Relaxed structures: Mo2SSe2Te

The amount of Br in Mo2SSe2Te was varied, by putting it in place of one Se atom (site 2 of 2) in cells of 24 and 12 atoms. In each cell the atoms and the lattice relaxed.

Br substituting for Se (site 2 of 2) in Mo2SSe2Te (P3m1), 12.5% Br, relaxed in rev-vdW-DF2 (VASP):
{"group": "P3m1", "cell": {"a": 6.668, "c": 13.121}, "sites": [["Br", "1c", "2/3", "1/3", 0.8746], ["Mo", "1a", 0, 0, 0.737], ["Mo", "1c", "2/3", "1/3", 0.2639], ["Mo", "3d", 0.0072, 0.5036, 0.7368], ["Mo", "3d", 0.1666, 0.3332, 0.264], ["S", "1c", "2/3", "1/3", 0.6262], ["S", "3d", 0.1679, 0.3359, 0.6222], ["Se", "1a", 0, 0, 0.39], ["Se", "3d", 0.1664, 0.3328, 0.8651], ["Se", "3d", 0.5, 0.0001, 0.3899], ["Te", "1a", 0, 0, 0.1184], ["Te", "3d", 0.0003, 0.5001, 0.1187]]}

Br substituting for Se (site 2 of 2) in Mo2SSe2Te (P3m1), 25% Br, relaxed in rev-vdW-DF2 (VASP):
12
Lattice="1.6608 -2.8766 0 -3.3216 0 0 0 0 -26.6374" pbc="T T T"
Se 0 0 -24.869
Mo 0 -1.918 -23.186
S 0 0 -21.679
Se 0 -1.918 -18.614
Mo 0 0 -16.957
Te 0 -1.918 -15.044
Br 0 0 -11.573
Mo 0 -1.918 -9.657
S 0 0 -8.18
Se 0 -1.918 -5.097
Mo 0 0 -3.44
Te 0 -1.918 -1.528
